Relaxed structures: Cu3AsSe4

In Cu3AsSe4, one As atom in 4 was replaced by Mg, Cr or Pd. All runs used one cell of 32 atoms, in which the atoms and the lattice relaxed.

Mg substituting for As in Cu3AsSe4 (I-42m), 1 in 4, relaxed in r2SCAN:
{"group": "I-4m2", "cell": {"a": 7.846, "c": 22.283}, "sites": [["As", "2b", 0, 0, 0.5], ["As", "2c", 0, 0.5, 0.25], ["As", "2d", 0, 0.5, 0.75], ["Cu", "4e", 0, 0, 0.2445], ["Cu", "4f", 0, 0.5, 0.0019], ["Cu", "16j", 0.2438, 0.2504, 0.3749], ["Mg", "2a", 0, 0, 0], ["Se", "8i", 0, 0.2381, 0.3111], ["Se", "8i", 0, 0.2499, 0.8176], ["Se", "8i", 0, 0.255, 0.5641], ["Se", "8i", 0, 0.2602, 0.067]]}

Mg substituting for As in Cu3AsSe4 (I-42m), 1 in 4, relaxed in PBEsol:
{"group": "I-4m2", "cell": {"a": 7.799, "c": 22.09}, "sites": [["As", "2b", 0, 0, 0.5], ["As", "2c", 0, 0.5, 0.25], ["As", "2d", 0, 0.5, 0.75], ["Cu", "4e", 0, 0, 0.2443], ["Cu", "4f", 0, 0.5, 0.0016], ["Cu", "16j", 0.2435, 0.2495, 0.3748], ["Mg", "2a", 0, 0, 0], ["Se", "8i", 0, 0.2344, 0.3118], ["Se", "8i", 0, 0.2469, 0.8183], ["Se", "8i", 0, 0.2581, 0.5646], ["Se", "8i", 0, 0.2624, 0.0675]]}

Cr substituting for As in Cu3AsSe4 (I-42m), 1 in 4, spin-polarized, relaxed in r2SCAN:
{"group": "I-4m2", "cell": {"a": 7.83, "c": 22.135}, "sites": [["As", "2b", 0, 0, 0.5], ["As", "2c", 0, 0.5, 0.25], ["As", "2d", 0, 0.5, 0.75], ["Cr", "2a", 0, 0, 0], ["Cu", "4e", 0, 0, 0.2477], ["Cu", "4f", 0, 0.5, 0.0012], ["Cu", "16j", 0.247, 0.2518, 0.3759], ["Se", "8i", 0, 0.245, 0.3136], ["Se", "8i", 0, 0.2475, 0.0623], ["Se", "8i", 0, 0.2479, 0.8156], ["Se", "8i", 0, 0.2539, 0.5642]]}

Cr substituting for As in Cu3AsSe4 (I-42m), 1 in 4, spin-polarized, relaxed in PBEsol:
{"group": "I-4m2", "cell": {"a": 7.774, "c": 21.913}, "sites": [["As", "2b", 0, 0, 0.5], ["As", "2c", 0, 0.5, 0.25], ["As", "2d", 0, 0.5, 0.75], ["Cr", "2a", 0, 0, 0], ["Cu", "4e", 0, 0, 0.2489], ["Cu", "4f", 0, 0.5, 0.001], ["Cu", "16j", 0.2477, 0.2518, 0.1239], ["Se", "8i", 0, 0.2434, 0.8159], ["Se", "8i", 0, 0.2435, 0.315], ["Se", "8i", 0, 0.2447, 0.061], ["Se", "8i", 0, 0.2568, 0.5647]]}

Pd substituting for As in Cu3AsSe4 (I-42m), 1 in 4, relaxed in r2SCAN:
{"group": "I-4m2", "cell": {"a": 7.855, "c": 22.023}, "sites": [["As", "2b", 0, 0, 0.5], ["As", "2c", 0, 0.5, 0.25], ["As", "2d", 0, 0.5, 0.75], ["Cu", "4e", 0, 0, 0.2478], ["Cu", "4f", 0, 0.5, 0.0025], ["Cu", "16j", 0.2461, 0.2536, 0.124], ["Pd", "2a", 0, 0, 0], ["Se", "8i", 0, 0.2433, 0.3138], ["Se", "8i", 0, 0.2469, 0.8162], ["Se", "8i", 0, 0.2545, 0.0631], ["Se", "8i", 0, 0.2546, 0.5641]]}

Pd substituting for As in Cu3AsSe4 (I-42m), 1 in 4, relaxed in PBEsol:
{"group": "I-4m2", "cell": {"a": 7.797, "c": 21.877}, "sites": [["As", "2b", 0, 0, 0.5], ["As", "2c", 0, 0.5, 0.25], ["As", "2d", 0, 0.5, 0.75], ["Cu", "4e", 0, 0, 0.2485], ["Cu", "4f", 0, 0.5, 0.0028], ["Cu", "16j", 0.2472, 0.2527, 0.376], ["Pd", "2a", 0, 0, 0], ["Se", "8i", 0, 0.2403, 0.315], ["Se", "8i", 0, 0.2431, 0.8164], ["Se", "8i", 0, 0.2539, 0.0633], ["Se", "8i", 0, 0.259, 0.5644]]}
